Relaxed structures: Ga2AlBSb4

In Ga2AlBSb4, a fraction x of the Ga atoms was replaced by In. Every composition used one cell of 8 atoms with 2 of these sites, and the atoms and the lattice relaxed.

Ga2AlBSb4 (P-42m), relaxed in B1WC (VASP):
{"group": "P-42m", "cell": {"a": 5.894, "c": 5.849}, "sites": [["Al", "1d", 0.5, 0.5, 0], ["B", "1a", 0, 0, 0], ["Ga", "2f", 0, 0.5, 0.5], ["Sb", "4n", 0.2294, 0.2294, 0.2305]]}

InGaAlBSb4 (P222), relaxed in PBEsol (our DFT code):
{"group": "P222", "cell": {"a": 5.958, "b": 6.0, "c": 6.057}, "sites": [["Al", "1f", 0.5, 0, 0.5], ["B", "1a", 0, 0, 0], ["Ga", "1e", 0.5, 0.5, 0], ["In", "1g", 0, 0.5, 0.5], ["Sb", "4u", 0.2352, 0.2212, 0.7794]]}

InGaAlBSb4 (P222), relaxed in B1WC (VASP):
{"group": "P222", "cell": {"a": 5.933, "b": 5.968, "c": 6.031}, "sites": [["Al", "1f", 0.5, 0, 0.5], ["B", "1a", 0, 0, 0], ["Ga", "1e", 0.5, 0.5, 0], ["In", "1g", 0, 0.5, 0.5], ["Sb", "4u", 0.2355, 0.2222, 0.7788]]}

In2AlBSb4 (P-42m), relaxed in PBEsol (our DFT code):
{"group": "P-42m", "cell": {"a": 6.079, "c": 6.15}, "sites": [["Al", "1d", 0.5, 0.5, 0], ["B", "1a", 0, 0, 0], ["In", "2f", 0, 0.5, 0.5], ["Sb", "4n", 0.227, 0.227, 0.2123]]}
